Relaxed structures: KBiTi2O6

In KBiTi2O6, every Ti atom was replaced by Zr, Nb, Sn or Hf. Each began in the structure of KBiTi2O6, and the atoms and the lattice relaxed within its symmetry.

KBiZr2O6 (P4mm), unstable to distortion according to a learned potential, relaxed in PBEsol (our DFT code):
{"group": "P4mm", "cell": {"a": 5.87, "c": 4.188}, "sites": [["Bi", "1b", 0.5, 0.5, 0.0751], ["K", "1a", 0, 0, 0.9369], ["O", "2c", 0, 0.5, 0.9044], ["O", "4d", 0.2662, 0.2662, 0.3695], ["Zr", "2c", 0, 0.5, 0.4357]]}

KBiZr2O6 (P4mm), unstable to distortion according to a learned potential, relaxed in HSE06 (our DFT code):
{"group": "P4mm", "cell": {"a": 5.892, "c": 4.189}, "sites": [["Bi", "1b", 0.5, 0.5, 0.0845], ["K", "1a", 0, 0, 0.934], ["O", "2c", 0, 0.5, 0.9011], ["O", "4d", 0.2677, 0.2677, 0.3698], ["Zr", "2c", 0, 0.5, 0.435]]}

KBiNb2O6 (P4mm), relaxed in PBEsol (our DFT code):
{"group": "P4mm", "cell": {"a": 5.755, "c": 3.995}, "sites": [["Bi", "1b", 0.5, 0.5, 0.0559], ["K", "1a", 0, 0, 0.9056], ["Nb", "2c", 0, 0.5, 0.4106], ["O", "2c", 0, 0.5, 0.9045], ["O", "4d", 0.2589, 0.2589, 0.3946]]}

KBiNb2O6 (P4mm), relaxed in HSE06 (our DFT code):
{"group": "P4mm", "cell": {"a": 5.777, "c": 3.985}, "sites": [["Bi", "1b", 0.5, 0.5, 0.0724], ["K", "1a", 0, 0, 0.9038], ["Nb", "2c", 0, 0.5, 0.4109], ["O", "2c", 0, 0.5, 0.903], ["O", "4d", 0.2602, 0.2602, 0.3915]]}

KBiSn2O6 (P4mm), unstable to distortion according to a learned potential, relaxed in PBEsol (our DFT code):
{"group": "P4mm", "cell": {"a": 5.81, "c": 4.06}, "sites": [["Bi", "1b", 0.5, 0.5, 0.0568], ["K", "1a", 0, 0, 0.9217], ["O", "2c", 0, 0.5, 0.915], ["O", "4d", 0.2683, 0.2683, 0.3778], ["Sn", "2c", 0, 0.5, 0.4251]]}

KBiSn2O6 (P4mm), unstable to distortion according to a learned potential, relaxed in HSE06 (our DFT code):
{"group": "P4mm", "cell": {"a": 5.81, "c": 4.043}, "sites": [["Bi", "1b", 0.5, 0.5, 0.0661], ["K", "1a", 0, 0, 0.9176], ["O", "2c", 0, 0.5, 0.913], ["O", "4d", 0.2689, 0.2689, 0.3786], ["Sn", "2c", 0, 0.5, 0.4229]]}

KBiHf2O6 (P4mm), unstable to distortion according to a learned potential, relaxed in PBEsol (our DFT code):
{"group": "P4mm", "cell": {"a": 5.841, "c": 4.145}, "sites": [["Bi", "1b", 0.5, 0.5, 0.07], ["Hf", "2c", 0, 0.5, 0.4307], ["K", "1a", 0, 0, 0.9298], ["O", "2c", 0, 0.5, 0.9067], ["O", "4d", 0.2654, 0.2654, 0.3738]]}

KBiHf2O6 (P4mm), unstable to distortion according to a learned potential, relaxed in SOGGA11 (VASP):
{"group": "P4mm", "cell": {"a": 5.951, "c": 4.156}, "sites": [["Bi", "1b", 0.5, 0.5, 0.0924], ["Hf", "2c", 0, 0.5, 0.4182], ["K", "1a", 0, 0, 0.9127], ["O", "2c", 0, 0.5, 0.9034], ["O", "4d", 0.2663, 0.2663, 0.3804]]}

KBiHf2O6 (P4mm), unstable to distortion according to a learned potential, relaxed in HSE06 (our DFT code):
{"group": "P4mm", "cell": {"a": 5.871, "c": 4.149}, "sites": [["Bi", "1b", 0.5, 0.5, 0.0803], ["Hf", "2c", 0, 0.5, 0.4291], ["K", "1a", 0, 0, 0.9273], ["O", "2c", 0, 0.5, 0.9049], ["O", "4d", 0.2671, 0.2671, 0.3736]]}

KBiZr2O6 (P4mm), held on the lattice of KBiTi2O6, relaxed in r2SCAN (our DFT code):
{"group": "P4mm", "cell": {"a": 5.484, "c": 4.233}, "sites": [["Bi", "1b", 0.5, 0.5, 0.0418], ["K", "1a", 0, 0, 0.9436], ["O", "2c", 0, 0.5, 0.9194], ["O", "4d", 0.2622, 0.2622, 0.3543], ["Zr", "2c", 0, 0.5, 0.4643]]}

KBiZr2O6 (P4mm), held on the lattice of KBiTi2O6, relaxed in PBEsol (our DFT code):
{"group": "P4mm", "cell": {"a": 5.487, "c": 4.113}, "sites": [["Bi", "1b", 0.5, 0.5, 0.0315], ["K", "1a", 0, 0, 0.9395], ["O", "2c", 0, 0.5, 0.9259], ["O", "4d", 0.2621, 0.2621, 0.3567], ["Zr", "2c", 0, 0.5, 0.4602]]}

KBiZr2O6 (P4mm), held on the lattice of KBiTi2O6, relaxed in HSE06 (our DFT code) (doubtful: it relaxed to a cell whose proportions differ from the given one's by over 8%):
{"group": "P4mm", "cell": {"a": 5.39, "c": 4.637}, "sites": [["Bi", "1b", 0.5, 0.5, 0.0632], ["K", "1a", 0, 0, 0.9718], ["O", "2c", 0, 0.5, 0.8924], ["O", "4d", 0.2606, 0.2606, 0.347], ["Zr", "2c", 0, 0.5, 0.4812]]}
